Relaxed structures: Cs3CuF6

One point defect at a time was put into Cs3CuF6: F vacancy (site 3 of 3); Cs vacancy (8-fold site). The perfect cell has 30 atoms. Its lattice was held, and the atoms relaxed.

Cs3CuF6 (P-1), spin-polarized, relaxed in r2SCAN:
{"group": "P-1", "cell": {"a": 6.512, "b": 6.537, "c": 6.636, "alpha": 61.33, "beta": 60.95, "gamma": 60.71}, "sites": [["Cs", "1a", 0, 0, 0], ["Cs", "2i", 0.2469, 0.2527, 0.2569], ["Cu", "1h", 0.5, 0.5, 0.5], ["F", "2i", 0.265, 0.7121, 0.3316], ["F", "2i", 0.2945, 0.6515, 0.7482], ["F", "2i", 0.3329, 0.2644, 0.6719]]}

A neutral F vacancy (site 3 of 3) in Cs3CuF6 (P-1), 30-atom cell, spin-polarized, relaxed in r2SCAN:
29
Lattice="-0.0331 3.8599 -5.4994 0.1024 -7.5422 -5.5017 -9.6996 -5.7176 0.0022" pbc="T T T"
Cs -0.112 -3.696 -10.915
Cs -6.37 -7.418 -9.859
F -4.613 -4.853 -9.277
F -1.728 -4.367 -8.649
Cu -3.335 -5.771 -8.196
F -8.118 -6.334 -7.387
F -1.124 -0.774 -7.263
F -6.234 -9.743 -7.094
F -9.631 -4.102 -7.113
F -2.373 -6.9 -6.997
Cs -6.646 -3.536 -7.024
Cs -9.294 -9.247 -6.857
F -4.058 -4.875 -6.633
Cs -5.993 -7.241 -5.73
Cs -3.176 -2.141 -5.684
F -9.482 -10.83 -4.088
F -3.177 0.466 -4.113
Cs -3.033 -5.675 -3.974
Cs -0.058 0.086 -3.988
F -8.271 -8.432 -3.934
F -6.593 -5.251 -3.851
F -5.069 -3.001 -3.808
F -1.261 -2.907 -3.817
F -7.754 -2.829 -3.804
Cu -9.521 -9.404 -2.848
Cu -6.461 -3.722 -2.743
F -5.147 -4.621 -1.675
F -7.845 -4.44 -1.627
Cs -3.161 -2.217 -1.454

A neutral F vacancy (site 3 of 3) in Cs3CuF6 (P-1), 30-atom cell, spin-polarized, relaxed in PBEsol:
29
Lattice="-0.0383 3.8202 -5.5203 0.1224 -7.4712 -5.5273 -9.5761 -5.6391 0.006" pbc="T T T"
Cs -0.102 -3.712 -10.928
Cs -6.309 -7.332 -9.913
F -4.574 -4.763 -9.259
F -1.725 -4.289 -8.68
Cu -3.244 -5.683 -8.248
F -7.963 -6.286 -7.476
F -1.135 -0.8 -7.297
F -9.485 -4.025 -7.16
F -6.124 -9.633 -7.059
F -2.233 -6.846 -7.13
Cs -6.547 -3.51 -7.13
Cs -9.163 -9.14 -6.883
F -3.954 -4.865 -6.646
Cs -5.934 -7.153 -5.726
Cs -3.143 -2.1 -5.688
F -9.384 -10.723 -4.151
F -3.127 0.542 -4.181
F -8.142 -8.309 -4.004
Cs -2.977 -5.576 -3.958
F -6.523 -5.197 -3.858
Cs -0.047 0.052 -3.897
F -4.972 -2.928 -3.79
F -1.283 -2.863 -3.833
F -7.69 -2.75 -3.762
Cu -9.393 -9.299 -2.884
Cu -6.382 -3.672 -2.72
F -5.053 -4.599 -1.669
F -7.78 -4.419 -1.594
Cs -3.112 -2.207 -1.494

A neutral Cs vacancy (8-fold site) in Cs3CuF6 (P-1), 30-atom cell, spin-polarized, relaxed in r2SCAN:
29
Lattice="-0.0331 3.8599 -5.4994 0.1024 -7.5422 -5.5017 -9.6996 -5.7176 0.0022" pbc="T T T"
F -4.303 -4.83 -9.498
F -1.653 -4.64 -9.301
Cu -3.013 -5.538 -8.291
F -7.728 -10.231 -8.076
Cs -6.432 -4.24 -7.448
F -8.515 -6.429 -7.224
F -4.325 -6.447 -7.244
F -3.263 -4.022 -7.192
F -1.671 -6.206 -7.117
F -1.474 -0.51 -7.114
Cs -0.442 -3.4 -6.709
Cs -6.405 -8.309 -6.076
Cs -4.116 -1.683 -5.278
Cs -8.813 -1.67 -5.248
F -6.523 -3.924 -4.499
Cs -3.054 -5.793 -4.379
Cs -0.08 -0.027 -4.346
F -8.528 -8.673 -3.978
F -0.259 -5.186 -3.863
F -2.92 0.502 -3.874
F -1.481 -2.808 -3.799
Cu -0.108 -3.68 -2.78
Cu -6.468 -3.902 -2.583
F -5.24 -2.531 -2.649
F -7.658 -5.29 -2.476
F -5.137 -5.132 -2.547
F -9.597 -7.881 -1.68
Cs -2.757 -1.595 -1.23
F -6.422 -3.826 -0.671

A neutral Cs vacancy (8-fold site) in Cs3CuF6 (P-1), 30-atom cell, spin-polarized, relaxed in PBEsol:
29
Lattice="-0.0383 3.8202 -5.5203 0.1224 -7.4712 -5.5273 -9.5761 -5.6391 0.006" pbc="T T T"
F -4.266 -4.786 -9.543
F -1.612 -4.592 -9.346
Cu -2.975 -5.487 -8.323
F -7.626 -10.052 -8.107
Cs -6.346 -4.172 -7.478
F -4.291 -6.392 -7.261
F -8.372 -6.359 -7.227
F -3.225 -3.967 -7.235
F -1.639 -6.146 -7.132
F -1.455 -0.511 -7.129
Cs -0.432 -3.375 -6.753
Cs -6.304 -8.251 -6.111
Cs -4.108 -1.648 -5.299
Cs -8.644 -1.621 -5.244
F -6.444 -3.834 -4.532
Cs -3.015 -5.746 -4.394
Cs -0.067 -0.05 -4.371
F -8.383 -8.578 -3.996
F -0.238 -5.173 -3.856
F -2.892 0.473 -3.867
F -1.464 -2.785 -3.826
Cu -0.087 -3.654 -2.789
F -5.134 -2.461 -2.662
F -5.048 -5.096 -2.56
Cu -6.382 -3.831 -2.599
F -7.596 -5.214 -2.481
F -9.456 -7.769 -1.699
Cs -2.705 -1.573 -1.252
F -6.329 -3.762 -0.669
